Relaxed structures: W3MoS3Te5

In W3MoS3Te5, one S atom in 6 (site 3 of 3) was replaced by P, Cl or Sb. All runs used one cell of 24 atoms, in which the atoms and the lattice relaxed.

W3MoS3Te5 (P1), relaxed in r2SCAN+rVV10:
24
Lattice="-1.189 -3.3913 5.7472 1.1888 -3.3897 -5.7463 14.0448 -1.6949 -0.0678" pbc="T T T"
W 11.226 -5.085 -4.648
Te 2.554 -3.39 -3.46
S 9.402 -5.085 -3.029
Te 6.147 -3.39 -2.719
Te 12.667 -5.085 -2.349
W 10.629 -6.78 -1.769
W 10.629 -3.39 -1.77
W 3.934 -3.391 -1.133
Te 1.871 -5.086 -0.616
Te 1.871 -1.695 -0.616
S 8.799 -6.781 -0.148
S 8.799 -3.39 -0.148
S 5.175 -5.086 0.062
S 5.175 -1.695 0.062
Te 12.077 -6.781 0.526
Te 12.077 -3.39 0.525
W 10.037 -5.085 1.099
Mo 3.353 -5.086 1.642
Mo 3.354 -1.696 1.642
Te 1.365 -3.391 2.287
S 8.213 -5.086 2.718
Te 4.958 -3.391 3.027
Te 11.478 -5.086 3.397
W 2.745 -3.391 4.614

W3MoS3Te5 (P1), relaxed in rVV10:
24
Lattice="-1.2104 -3.4463 5.8366 1.2101 -3.4433 -5.8349 14.0804 -1.7218 -0.1135" pbc="T T T"
W 11.255 -5.166 -4.76
Te 2.557 -3.443 -3.519
S 9.409 -5.166 -3.116
Te 6.207 -3.442 -2.767
Te 12.722 -5.166 -2.424
W 10.647 -6.889 -1.836
W 10.648 -3.444 -1.836
W 3.959 -3.445 -1.151
Te 1.858 -5.167 -0.632
Te 1.858 -1.723 -0.633
S 8.793 -6.89 -0.189
S 8.793 -3.445 -0.189
S 5.215 -5.167 0.059
S 5.215 -1.722 0.059
Te 12.122 -6.89 0.497
Te 12.122 -3.445 0.496
W 10.045 -5.167 1.075
Mo 3.367 -5.167 1.661
Mo 3.367 -1.722 1.66
Te 1.347 -3.444 2.317
S 8.198 -5.168 2.72
Te 4.996 -3.444 3.069
Te 11.511 -5.168 3.412
W 2.749 -3.447 4.684

P substituting for S (site 3 of 3) in W3MoS3Te5 (P1), 1 in 6, relaxed in r2SCAN+rVV10:
24
Lattice="-1.1455 -3.4065 5.7812 1.1446 -3.405 -5.7804 13.8124 -1.7019 -0.0032" pbc="T T T"
W 10.941 -5.109 -4.576
Te 2.527 -3.402 -3.495
P 9.177 -5.108 -2.916
Te 6.112 -3.413 -2.793
Te 12.414 -5.11 -2.287
W 10.383 -6.809 -1.683
W 10.381 -3.411 -1.685
W 3.921 -3.403 -1.171
Te 1.864 -5.107 -0.633
Te 1.862 -1.7 -0.635
S 8.588 -6.813 -0.042
S 5.158 -5.107 0.012
S 8.588 -3.403 -0.041
S 5.159 -1.701 0.015
Te 11.847 -6.807 0.617
Te 11.846 -3.414 0.616
W 9.805 -5.11 1.199
Mo 3.365 -5.107 1.619
Mo 3.358 -1.702 1.618
Te 1.382 -3.405 2.286
S 8.036 -5.108 2.863
Te 4.968 -3.396 2.988
Te 11.279 -5.111 3.486
W 2.777 -3.406 4.61

P substituting for S (site 3 of 3) in W3MoS3Te5 (P1), 1 in 6, relaxed in rVV10:
24
Lattice="-1.1699 -3.4608 5.8699 1.1711 -3.4589 -5.8684 13.9001 -1.7331 -0.0465" pbc="T T T"
W 11.027 -5.193 -4.69
Te 2.531 -3.457 -3.548
P 9.243 -5.193 -3.007
Te 6.172 -3.466 -2.832
Te 12.529 -5.195 -2.364
W 10.459 -6.918 -1.755
W 10.457 -3.47 -1.757
W 3.945 -3.457 -1.183
Te 1.85 -5.189 -0.644
Te 1.846 -1.729 -0.647
S 8.64 -6.925 -0.089
S 8.639 -3.461 -0.088
S 5.197 -5.188 0.017
S 5.198 -1.729 0.02
Te 11.948 -6.918 0.584
Te 11.946 -3.471 0.583
W 9.867 -5.195 1.171
Mo 3.376 -5.189 1.643
Mo 3.368 -1.73 1.642
Te 1.36 -3.461 2.321
S 8.074 -5.193 2.86
Te 5.003 -3.451 3.037
Te 11.366 -5.196 3.497
W 2.776 -3.461 4.686

Cl substituting for S (site 3 of 3) in W3MoS3Te5 (P1), 1 in 6, relaxed in r2SCAN+rVV10:
24
Lattice="-1.1929 -3.3845 5.7502 1.1984 -3.3963 -5.756 14.0933 -1.7074 -0.077" pbc="T T T"
W 11.304 -5.213 -4.809
Te 2.575 -3.388 -3.469
Cl 9.427 -5.083 -3.061
Te 6.161 -3.387 -2.73
Te 12.616 -5.077 -2.394
W 10.662 -6.857 -1.749
W 10.638 -3.327 -1.615
W 3.954 -3.39 -1.138
Te 1.884 -5.082 -0.629
Te 1.886 -1.694 -0.626
S 8.718 -3.437 -0.164
S 8.867 -6.799 -0.141
S 5.196 -5.081 0.056
S 5.188 -1.691 0.06
Te 12.13 -6.793 0.519
Te 12.234 -3.412 0.548
W 10.097 -5.024 1.052
Mo 3.371 -5.079 1.629
Mo 3.364 -1.689 1.637
Te 1.381 -3.388 2.284
S 8.278 -5.111 2.71
Te 4.967 -3.384 3.026
Te 11.528 -5.095 3.393
W 2.757 -3.378 4.616

Cl substituting for S (site 3 of 3) in W3MoS3Te5 (P1), 1 in 6, relaxed in rVV10:
24
Lattice="-1.2131 -3.4369 5.8391 1.2191 -3.4505 -5.8458 14.1358 -1.7353 -0.1198" pbc="T T T"
W 11.342 -5.307 -4.932
Te 2.581 -3.442 -3.533
Cl 9.436 -5.161 -3.144
Te 6.222 -3.441 -2.784
Te 12.665 -5.155 -2.466
W 10.685 -6.972 -1.805
W 10.658 -3.374 -1.654
W 3.981 -3.444 -1.161
Te 1.872 -5.161 -0.651
Te 1.875 -1.721 -0.648
S 8.867 -6.907 -0.173
S 8.698 -3.495 -0.2
S 5.24 -5.161 0.047
S 5.231 -1.718 0.051
Te 12.183 -6.899 0.496
Te 12.301 -3.467 0.53
W 10.115 -5.094 1.028
Mo 3.388 -5.158 1.64
Mo 3.38 -1.716 1.65
Te 1.367 -3.441 2.31
S 8.272 -5.194 2.72
Te 5.009 -3.438 3.064
Te 11.57 -5.175 3.413
W 2.764 -3.43 4.682

Sb substituting for S (site 3 of 3) in W3MoS3Te5 (P1), 1 in 6, relaxed in r2SCAN+rVV10:
24
Lattice="-1.2663 -3.4252 5.7885 1.2657 -3.4219 -5.7879 14.1148 -1.7104 -0.291" pbc="T T T"
W 11.393 -5.132 -5.003
Te 2.616 -3.423 -3.462
Sb 9.182 -5.129 -3.398
Te 6.17 -3.424 -2.693
Te 12.684 -5.132 -2.628
W 10.738 -6.903 -2.006
W 10.737 -3.362 -2.005
W 3.953 -3.424 -1.099
Te 1.888 -5.136 -0.605
Te 1.886 -1.715 -0.602
S 8.937 -6.834 -0.409
S 8.935 -3.427 -0.409
S 5.163 -5.138 0.106
S 5.156 -1.714 0.113
Te 12.181 -6.83 0.306
Te 12.181 -3.437 0.307
W 10.111 -5.131 0.864
Mo 3.339 -5.138 1.681
Mo 3.336 -1.713 1.685
Te 1.353 -3.426 2.326
S 8.289 -5.132 2.483
Te 4.904 -3.427 3.095
Te 11.552 -5.135 3.178
W 2.686 -3.429 4.69

Sb substituting for S (site 3 of 3) in W3MoS3Te5 (P1), 1 in 6, relaxed in rVV10:
24
Lattice="-1.3164 -3.4806 5.8732 1.3153 -3.4771 -5.8726 14.2377 -1.7369 -0.39" pbc="T T T"
W 11.539 -5.213 -5.176
Sb 9.278 -5.211 -3.562
Te 2.631 -3.477 -3.518
Te 12.839 -5.215 -2.755
Te 6.239 -3.478 -2.719
W 10.857 -7.014 -2.134
W 10.856 -3.415 -2.133
W 3.979 -3.48 -1.108
Te 1.873 -5.218 -0.622
Te 1.87 -1.743 -0.619
S 9.028 -6.942 -0.518
S 9.027 -3.483 -0.517
S 5.198 -5.22 0.118
S 5.188 -1.742 0.125
Te 12.317 -6.94 0.223
Te 12.318 -3.491 0.224
W 10.207 -5.213 0.779
Mo 3.34 -5.221 1.706
Mo 3.337 -1.741 1.71
S 8.352 -5.214 2.413
Te 1.319 -3.482 2.354
Te 11.662 -5.217 3.138
Te 4.923 -3.483 3.154
W 2.662 -3.484 4.765
